Relaxed structures: YSi2

A uniaxial stress strained YSi2 along [0001]. Positive strain is tensile. The atoms and the rest of the lattice relaxed, so that the only stress is the imposed one.

YSi2 (P6/mmm), relaxed in optB88-vdW (VASP):
{"group": "P6/mmm", "cell": {"a": 4.123, "c": 3.941}, "sites": [["Si", "2d", "1/3", "2/3", 0.5], ["Y", "1a", 0, 0, 0]]}

YSi2 (P6/mmm), -0.8% uniaxial strain along [0001], relaxed in r2SCAN (our DFT code):
{"group": "P6/mmm", "cell": {"a": 4.088, "c": 3.949}, "sites": [["Si", "2d", "1/3", "2/3", 0.5], ["Y", "1a", 0, 0, 0]]}

YSi2 (P6/mmm), -0.8% uniaxial strain along [0001], relaxed in PBEsol (our DFT code):
{"group": "P6/mmm", "cell": {"a": 4.081, "c": 3.848}, "sites": [["Si", "2d", "1/3", "2/3", 0.5], ["Y", "1a", 0, 0, 0]]}

YSi2 (P6/mmm), -0.8% uniaxial strain along [0001], relaxed in SOGGA (VASP):
{"group": "P6/mmm", "cell": {"a": 4.07, "c": 3.822}, "sites": [["Si", "2d", "1/3", "2/3", 0.5], ["Y", "1a", 0, 0, 0]]}

YSi2 (P6/mmm), -0.8% uniaxial strain along [0001], relaxed in HSE06 (our DFT code) (doubtful: differences from other cells or methods may come from unequal k-meshes, smearings or other settings):
{"group": "P6/mmm", "cell": {"a": 4.06, "c": 3.954}, "sites": [["Si", "2d", "1/3", "2/3", 0.5], ["Y", "1a", 0, 0, 0]]}

YSi2 (P6/mmm), -0.8% uniaxial strain along [0001], relaxed in LDA (CP2K):
{"group": "P6/mmm", "cell": {"a": 4.035, "c": 3.819}, "sites": [["Si", "2d", "1/3", "2/3", 0.5], ["Y", "1a", 0, 0, 0]]}

YSi2 (P6/mmm), +0.8% uniaxial strain along [0001], relaxed in r2SCAN (our DFT code):
{"group": "P6/mmm", "cell": {"a": 4.075, "c": 4.013}, "sites": [["Si", "2d", "1/3", "2/3", 0.5], ["Y", "1a", 0, 0, 0]]}

YSi2 (P6/mmm), +0.8% uniaxial strain along [0001], relaxed in PBEsol (our DFT code):
{"group": "P6/mmm", "cell": {"a": 4.068, "c": 3.911}, "sites": [["Si", "2d", "1/3", "2/3", 0.5], ["Y", "1a", 0, 0, 0]]}

YSi2 (P6/mmm), +0.8% uniaxial strain along [0001], relaxed in SOGGA (VASP):
{"group": "P6/mmm", "cell": {"a": 4.058, "c": 3.884}, "sites": [["Si", "2d", "1/3", "2/3", 0.5], ["Y", "1a", 0, 0, 0]]}

YSi2 (P6/mmm), +0.8% uniaxial strain along [0001], relaxed in HSE06 (our DFT code) (doubtful: differences from other cells or methods may come from unequal k-meshes, smearings or other settings):
{"group": "P6/mmm", "cell": {"a": 4.042, "c": 4.017}, "sites": [["Si", "2d", "1/3", "2/3", 0.5], ["Y", "1a", 0, 0, 0]]}

YSi2 (P6/mmm), +0.8% uniaxial strain along [0001], relaxed in LDA (CP2K):
{"group": "P6/mmm", "cell": {"a": 4.022, "c": 3.881}, "sites": [["Si", "2d", "1/3", "2/3", 0.5], ["Y", "1a", 0, 0, 0]]}

YSi2 (P6/mmm), +1.6% uniaxial strain along [0001], relaxed in r2SCAN (our DFT code):
{"group": "P6/mmm", "cell": {"a": 4.069, "c": 4.045}, "sites": [["Si", "2d", "1/3", "2/3", 0.5], ["Y", "1a", 0, 0, 0]]}

YSi2 (P6/mmm), +1.6% uniaxial strain along [0001], relaxed in PBEsol (our DFT code):
{"group": "P6/mmm", "cell": {"a": 4.061, "c": 3.942}, "sites": [["Si", "2d", "1/3", "2/3", 0.5], ["Y", "1a", 0, 0, 0]]}

YSi2 (P6/mmm), +1.6% uniaxial strain along [0001], relaxed in SOGGA (VASP):
{"group": "P6/mmm", "cell": {"a": 4.052, "c": 3.914}, "sites": [["Si", "2d", "1/3", "2/3", 0.5], ["Y", "1a", 0, 0, 0]]}

YSi2 (P6/mmm), +1.6% uniaxial strain along [0001], relaxed in optB88-vdW (VASP):
{"group": "P6/mmm", "cell": {"a": 4.108, "c": 4.004}, "sites": [["Si", "2d", "1/3", "2/3", 0.5], ["Y", "1a", 0, 0, 0]]}

YSi2 (P6/mmm), +1.6% uniaxial strain along [0001], relaxed in HSE06 (our DFT code) (doubtful: differences from other cells or methods may come from unequal k-meshes, smearings or other settings):
{"group": "P6/mmm", "cell": {"a": 4.032, "c": 4.049}, "sites": [["Si", "2d", "1/3", "2/3", 0.5], ["Y", "1a", 0, 0, 0]]}

YSi2 (P6/mmm), +1.6% uniaxial strain along [0001], relaxed in LDA (CP2K):
{"group": "P6/mmm", "cell": {"a": 4.016, "c": 3.912}, "sites": [["Si", "2d", "1/3", "2/3", 0.5], ["Y", "1a", 0, 0, 0]]}

YSi2 (P6/mmm), +1.6% uniaxial strain along [0001], other dimensions held, relaxed in r2SCAN (our DFT code):
{"group": "P6/mmm", "cell": {"a": 4.081, "c": 4.045}, "sites": [["Si", "2d", "1/3", "2/3", 0.5], ["Y", "1a", 0, 0, 0]]}

YSi2 (P6/mmm), +1.6% uniaxial strain along [0001], other dimensions held, relaxed in PBEsol (our DFT code):
{"group": "P6/mmm", "cell": {"a": 4.075, "c": 3.942}, "sites": [["Si", "2d", "1/3", "2/3", 0.5], ["Y", "1a", 0, 0, 0]]}

YSi2 (P6/mmm), +1.6% uniaxial strain along [0001], other dimensions held, relaxed in SOGGA (VASP):
{"group": "P6/mmm", "cell": {"a": 4.064, "c": 3.914}, "sites": [["Si", "2d", "1/3", "2/3", 0.5], ["Y", "1a", 0, 0, 0]]}

YSi2 (P6/mmm), +1.6% uniaxial strain along [0001], other dimensions held, relaxed in HSE06 (our DFT code):
{"group": "P6/mmm", "cell": {"a": 4.051, "c": 4.049}, "sites": [["Si", "2d", "1/3", "2/3", 0.5], ["Y", "1a", 0, 0, 0]]}

YSi2 (P6/mmm), +1.6% uniaxial strain along [0001], other dimensions held, relaxed in LDA (CP2K):
{"group": "P6/mmm", "cell": {"a": 4.029, "c": 3.912}, "sites": [["Si", "2d", "1/3", "2/3", 0.5], ["Y", "1a", 0, 0, 0]]}
